Crystal record: InY4Ga3 (P4/mmm)

InY4Ga3 was modelled from MgY4Ga3 (P4/mmm) by replacing Mg by In.

Our DFT code relaxed the cell in r2SCAN, with our DFT code's soft PAW datasets, plane waves to 500 eV, Gaussian smearing of 0.1 eV. A copy was also relaxed with PBEsol (our DFT code) and the machine-learned potential PET-OMat-S.

Computing times, on virtual CPUs of a shared AMD EPYC server
Method | k-points | One run
r2SCAN (our DFT code) | 8×8×6 | 63 s on 1 CPU
PBEsol (our DFT code) | 8×8×6 | 34 s on 1 CPU
MGGAC (VASP) | 8×8×6 | not given
MS2 (GPAW) | 8×8×6 | not given
HSE06 (our DFT code) | 7×7×5 | 34 s on 6 CPUs
PET-OMat-S | n/a | under 1 s on 1 CPU
One run is the wall time to compute the 8-atom cell from scratch, at fixed geometry with those k-points, plus any analysis of its bands, orbitals and charges, which differs between methods.

The resistivity is only the part that phonons cause in a perfect, ordered crystal, by the Boltzmann equation with harmonic phonons and no thermal expansion. In tests, half of 74 compounds measured 1.1 to 2 times r2SCAN's value, or 1.2 to 2.1 times PBEsol's, in part from their defects. A quarter measured more, carbides often several times as much, and a few about a third less than was computed. The mean over directions is the inverse of the mean conductivity, and is near a polycrystal's value. The density of states is a broadened average over interpolated bands, and can be 20% or more from the value at the Fermi level itself.

The crystal is tetragonal (P4/mmm). Its primitive cell in extended XYZ format, in Å:
8
Lattice="5.1068 0 0 0 5.1068 0 0 0 7.2714" pbc="T T T"
In 0 0 0
Ga 0 0 3.636
Ga 2.553 2.553 0
Ga 2.553 2.553 3.636
Y 0 2.553 1.871
Y 0 2.553 5.401
Y 2.553 0 1.871
Y 2.553 0 5.401

At 0 K, r2SCAN finds no imaginary vibration in a supercell of 64 atoms.

Property | r2SCAN | PBEsol | PET-OMat-S
Formation energy (eV/atom) | −0.638 | −0.603 | −0.562
Volume per atom (Å³) | 23.70 | 22.84 | 23.85
Resistivity from phonons at 300 K (mean over directions), in μΩ cm | 27.7 | 25.1 | n/a
Bulk modulus (GPa) | n/a | 69 | 63
Density of states at E_F (states/eV per atom) | 0.43 | 0.44 | n/a
Shear modulus (GPa) | n/a | 32 | 22

It has no band gap in r2SCAN, and the states at the Fermi level are mainly Y d. It has none in HSE06 either.